Cubic MgTiAuPd from first principles

This crystal was derived from MgTiAuAg (F-43m) by replacing Ag by Pd.

The geometry is from r2SCAN (our DFT code, 500 eV cutoff) under symmetry constraints. Values from PBEsol (our DFT code) follow a separate relaxation.

Computing times, on virtual CPUs of a shared AMD EPYC server
Method | k-points | One run
r2SCAN (our DFT code) | 9×9×9 | 22 s on 1 CPU
PBEsol (our DFT code) | 9×9×9 | 14 s on 1 CPU
TM (VASP) | 9×9×9 | not given
r2SCAN+SOC (VASP) | 9×9×9 | not given
HSE06 (VASP) | 8×8×8 | not given
PBEsol+DMFT (w2dynamics) | 16×16×16 | not given
One run is the wall time to compute the 4-atom cell from scratch, at fixed geometry with those k-points, plus any analysis of its bands, orbitals and charges, which differs between methods. HSE06 (VASP) takes its exact exchange from every second k-point along each axis. DMFT's k-points and times are for primitive cells, which can have fewer atoms, and one run covers its bands and all the iterations of its loop.

The plasma energy is the unscreened one, from the bands' slopes on the Fermi surface, which was sampled on a fine grid of its own, and not on the k-mesh. It is not the plasmon's energy, which is shifted by transitions between bands. Among metals that have been measured, Drude fits to optical data mostly come within 10% of such values for simple and noble metals. They are up to about 40% lower for transition metals and their compounds, and lower still for strongly correlated ones. Spin-orbit coupling can matter with Au: in tests on metals with 5d elements, it lowered the plasma energy by 5% typically and 17% at most. The product ρλ of resistivity and mean free path follows from the Fermi surface alone, which was sampled on a fine grid of its own, and not on the k-mesh. It assumes one mean free path λ for all electrons, and gives neither ρ nor λ by itself. The smaller it is, the less resistivity a thin film's or wire's surfaces add. As a guide to real films it is rough: among metals that have been measured, fits to resistivity against thickness match it for some, and are larger for most, at times tenfold. Spin-orbit coupling can matter with Au: in tests on W and Pt, it raised ρλ by 10 to 25%.

The crystal is cubic (F-43m). Its primitive cell in JSON:
{"lattice_angstrom": [[0.0, 3.1987, 3.1987], [3.1987, 0.0, 3.1987], [3.1987, 3.1987, 0.0]], "species": ["Mg", "Ti", "Pd", "Au"], "fractional": [[0.0, 0.0, 0.0], [0.5, 0.5, 0.5], [0.75, 0.75, 0.75], [0.25, 0.25, 0.25]]}

Property | Method and value
Formation energy (eV/atom) | r2SCAN gives −0.559, PBEsol gives −0.546
Volume per atom (Å³) | r2SCAN gives 16.36, PBEsol gives 16.09
Drude plasma energy (mean over directions), in eV | r2SCAN gives 4.86, PBEsol gives 4.56
Resistivity times mean free path, ρλ (mean over directions), in 10⁻¹⁶ Ω m² | r2SCAN gives 9.7, PBEsol gives 10.1

It has no band gap in r2SCAN, and the states at the Fermi level are mainly Ti d. It has none in HSE06 either. Dynamical mean-field theory (PBEsol+DMFT in w2dynamics; U = 5.1 eV and J = 0.7 eV on Pd d; U = 3.7 eV and J = 0.57 eV on Ti d) describes the paramagnet at 600 K. Such results depend on U and J. The paramagnet is a Fermi liquid. It has a mass enhancement of 1.3 and no large unscreened d moment.

At 0 K, rVV10 in the program VASP finds no imaginary vibration at the zone centre, though the machine-learned potential PET-MAD-S 1.6 finds a vibration that is very soft or unstable.